Relaxed structures: Zn4S3Se

Films of Zn4S3Se with (010) faces were cut to different thicknesses. Each has the bulk's composition, and bare surfaces. Indices refer to the conventional cell of the ordered crystal (Cm). On the cubic axes of the simpler crystal in which S and Se aren't told apart, (010) is of the type {110}. The in-plane lattice was held at the bulk's, and all atoms relaxed.

Zn4S3Se (Cm), relaxed in PBE (GPAW):
{"group": "Cm", "cell": {"a": 12.926, "b": 3.897, "c": 6.75, "beta": 100.04}, "sites": [["S", "2a", 0.1876, 0, 0.0632], ["S", "2a", 0.4363, 0.5, 0.3086], ["S", "2a", 0.4393, 0, 0.8164], ["Se", "2a", 0.1866, 0.5, 0.5616], ["Zn", "2a", 0.0017, 0, 0.0003], ["Zn", "2a", 0.2515, 0.5, 0.2406], ["Zn", "2a", 0.2542, 0, 0.7616], ["Zn", "2a", 0.4927, 0, 0.4978]]}

The (010) surface of Zn4S3Se (Cm), 3.9 Å film, relaxed in PBE (GPAW):
16
Lattice="6.75 0.0002 0 -2.254 12.7278 0 0 0 14.9505" pbc="T T F"
Se 1.284 10.46 6.138
S 1.284 0.958 6.395
S 3.548 7.235 6.409
S 5.793 4.093 6.454
Zn 3.235 9.403 7.089
Zn 0.948 12.651 7.103
Zn 0.94 3.064 7.232
Zn 5.451 6.231 7.2
Zn -0.187 9.428 7.718
Zn 2.075 6.287 7.847
Zn 4.324 12.595 7.75
Zn 4.362 3.039 7.861
S 4.675 0.871 8.541
S 4.666 10.457 8.496
S 0.157 7.322 8.555
Se 2.411 4.096 8.813

The (010) surface of Zn4S3Se (Cm), 5.9 Å film, relaxed in PBE (GPAW):
24
Lattice="6.75 0.0002 0 -2.254 12.7278 0 0 0 16.901" pbc="T T F"
Se 1.138 10.349 6.272
S 1.123 0.8 6.415
S 5.636 4.006 6.398
S 3.46 7.198 6.419
Zn 0.884 3.019 6.845
Zn 5.466 6.225 6.907
Zn 3.261 9.418 6.883
Zn 0.924 12.658 6.892
Zn 0.134 0.094 8.451
S 4.624 0.884 8.451
Zn 4.71 3.269 8.451
Se 2.371 4.077 8.451
Zn 2.423 6.559 8.451
S 0.135 7.249 8.451
Zn 0.139 9.639 8.451
S 4.637 10.436 8.451
Zn 5.466 6.225 9.994
Zn 3.261 9.418 10.018
Zn 0.924 12.658 10.009
Zn 0.884 3.019 10.056
S 1.123 0.8 10.487
S 5.636 4.006 10.503
S 3.46 7.198 10.483
Se 1.138 10.349 10.629

The (010) surface of Zn4S3Se (Cm), 7.8 Å film, relaxed in PBE (GPAW):
32
Lattice="6.75 0.0002 0 -2.254 12.7278 0 0 0 18.8516" pbc="T T F"
Se 1.142 10.363 6.196
S 1.137 0.798 6.409
S 5.642 4.001 6.368
S 3.443 7.197 6.409
Zn 0.859 2.998 6.928
Zn 5.411 6.187 6.99
Zn 3.202 9.399 6.969
Zn 0.907 12.627 6.981
Zn 0.044 9.58 8.248
Zn 0.089 0.052 8.35
Zn 4.659 3.221 8.327
Zn 2.335 6.509 8.333
S 4.604 0.861 8.501
Se 2.335 4.042 8.521
S 0.073 7.219 8.491
S 4.588 10.405 8.504
S 5.715 4.042 10.347
Se 1.208 10.406 10.331
S 1.2 0.855 10.36
S 3.477 7.225 10.35
Zn 3.462 0.145 10.519
Zn -1.038 6.416 10.502
Zn 3.532 9.585 10.524
Zn 1.171 3.217 10.603
Zn 4.329 3.035 11.883
Zn 2.034 6.263 11.87
Zn -0.268 9.362 11.924
Zn 4.284 12.551 11.862
S 4.569 0.833 12.443
S 0.01 7.162 12.443
S 4.515 10.365 12.484
Se 2.269 3.999 12.656

The (010) surface of Zn4S3Se (Cm), 9.8 Å film, relaxed in PBE (GPAW):
40
Lattice="6.75 0.0002 0 -2.254 12.7278 0 0 0 20.8021" pbc="T T F"
Se 1.116 10.342 6.221
S 1.098 0.765 6.422
S 5.598 3.982 6.387
S 3.423 7.179 6.433
Zn 0.824 2.975 6.872
Zn 3.191 9.386 6.945
Zn 5.4 6.175 6.977
Zn 0.882 12.616 6.963
Zn 0.05 9.578 8.31
Zn 0.076 0.044 8.4
Zn 4.645 3.222 8.385
Se 2.321 4.04 8.427
Zn 2.344 6.511 8.395
S 4.589 0.857 8.473
S 0.076 7.211 8.469
S 4.587 10.401 8.464
Zn 3.427 0.125 10.401
S 1.152 0.819 10.401
Zn 1.123 3.186 10.401
S 5.667 4.022 10.401
Zn -1.043 6.408 10.401
S 3.462 7.21 10.401
Zn 3.523 9.573 10.401
Se 1.177 10.374 10.401
S 4.589 0.857 12.329
S 0.076 7.211 12.333
S 4.587 10.401 12.338
Zn 0.076 0.044 12.402
Zn 4.645 3.222 12.417
Se 2.321 4.04 12.375
Zn 2.344 6.511 12.407
Zn 0.05 9.578 12.492
Zn 5.4 6.175 13.825
Zn 0.882 12.616 13.839
Zn 0.824 2.975 13.93
Zn 3.191 9.386 13.857
S 1.098 0.765 14.38
S 5.598 3.982 14.415
S 3.423 7.179 14.369
Se 1.116 10.342 14.581
